Relaxed structures: ZnSe2

One point defect at a time was put into ZnSe2: Se vacancy; Zn vacancy; Se-on-Zn antisite. The perfect cell has 24 atoms. Its lattice was held, and the atoms relaxed.

A neutral Se vacancy in ZnSe2 (Pa-3), 24-atom cell, relaxed in PBEsol (GPAW):
{"group": "R3", "cell": {"a": 8.816, "c": 21.594}, "sites": [["Se", "3a", 0, 0, 0.2068], ["Se", "3a", 0, 0, 0.7006], ["Se", "3a", 0, 0, 0.8101], ["Se", "9b", 0.0175, 0.2613, 0.5666], ["Se", "9b", 0.0222, 0.2658, 0.0617], ["Se", "9b", 0.09, 0.6842, 0.6002], ["Se", "9b", 0.0967, 0.6847, 0.0985], ["Zn", "3a", 0, 0, 0.5036], ["Zn", "3a", 0, 0, 0.9995], ["Zn", "9b", 0.1705, 0.8132, 0.3339], ["Zn", "9b", 0.1767, 0.8143, 0.8306]]}

A neutral Zn vacancy in ZnSe2 (Pa-3), 24-atom cell, relaxed in PBEsol (GPAW):
{"group": "R-3", "cell": {"a": 8.816, "c": 21.594}, "sites": [["Se", "6c", 0, 0, 0.1963], ["Se", "6c", 0, 0, 0.3061], ["Se", "18f", 0.018, 0.2575, 0.5633], ["Se", "18f", 0.0262, 0.2597, 0.0653], ["Zn", "3a", 0, 0, 0], ["Zn", "9d", 0, 0.5, 0.5], ["Zn", "9e", 0, 0.5, 0]]}

A neutral Se-on-Zn antisite in ZnSe2 (Pa-3), 24-atom cell, relaxed in PBEsol (GPAW):
{"group": "R-3", "cell": {"a": 8.816, "c": 21.594}, "sites": [["Se", "3b", 0, 0, 0.5], ["Se", "6c", 0, 0, 0.1961], ["Se", "6c", 0, 0, 0.3065], ["Se", "18f", 0.0141, 0.2556, 0.0655], ["Se", "18f", 0.0186, 0.271, 0.5676], ["Zn", "3a", 0, 0, 0], ["Zn", "9d", 0, 0.5, 0.5], ["Zn", "9e", 0, 0.5, 0]]}
